Relaxed structures: Cu2GaBSe4

In Cu2GaBSe4, a fraction x of the Se atoms was replaced by S. Every composition used one cell of 16 atoms with 8 of these sites, and the atoms and the lattice relaxed.

Cu2GaBSe3S (Pm), relaxed in PBEsol (VASP):
{"group": "Pm", "cell": {"a": 6.345, "b": 7.545, "c": 6.42, "beta": 107.92}, "sites": [["B", "1a", 0.474, 0, 0.9769], ["B", "1b", 0.998, 0.5, 0.5054], ["Cu", "1a", 0.0203, 0, 0.5247], ["Cu", "1b", 0.4934, 0.5, 0.0096], ["Cu", "2c", 0.0169, 0.2367, 0.9833], ["Ga", "2c", 0.4923, 0.2567, 0.512], ["S", "1a", 0.17, 0, 0.8913], ["S", "1b", 0.6619, 0.5, 0.3857], ["Se", "1a", 0.6167, 0, 0.3407], ["Se", "1b", 0.0996, 0.5, 0.8339], ["Se", "2c", 0.0975, 0.2741, 0.3689], ["Se", "2c", 0.6264, 0.2262, 0.9019]]}

Cu2GaBSe2S2 (Ama2), relaxed in PBEsol (VASP):
{"group": "Ama2", "cell": {"a": 7.467, "b": 7.381, "c": 10.168}, "sites": [["B", "4b", 0.25, 0.2616, 0.2558], ["Cu", "4a", 0, 0, 0.9745], ["Cu", "4b", 0.25, 0.239, 0.7612], ["Ga", "4a", 0, 0, 0.5077], ["S", "4b", 0.25, 0.0247, 0.3639], ["S", "4b", 0.25, 0.4639, 0.3627], ["Se", "8c", 0.0229, 0.2324, 0.1371]]}

Cu2GaBSeS3 (Cc), relaxed in PBEsol (VASP):
{"group": "Cc", "cell": {"a": 10.006, "b": 7.301, "c": 7.333, "beta": 90.55}, "sites": [["B", "4a", 0.2523, 0.2644, 0.7399], ["Cu", "4a", 0.2553, 0.2591, 0.2568], ["Cu", "4a", 0.4832, 0.4776, 0.0069], ["Ga", "4a", 0.0097, 0.4939, 0.4997], ["S", "4a", 0.1403, 0.2403, 0.5244], ["S", "4a", 0.3625, 0.0245, 0.7475], ["S", "4a", 0.3629, 0.4665, 0.7521], ["Se", "4a", 0.1337, 0.2311, 0.9726]]}

Cu2GaBS4 (Ama2), relaxed in PBEsol (VASP):
{"group": "Ama2", "cell": {"a": 7.206, "b": 7.222, "c": 9.851}, "sites": [["B", "4b", 0.25, 0.2664, 0.2488], ["Cu", "4a", 0, 0, 0.9922], ["Cu", "4b", 0.25, 0.2429, 0.7495], ["Ga", "4a", 0, 0, 0.512], ["S", "4b", 0.25, 0.0245, 0.3614], ["S", "4b", 0.25, 0.4693, 0.3625], ["S", "8c", 0.0288, 0.2389, 0.1368]]}
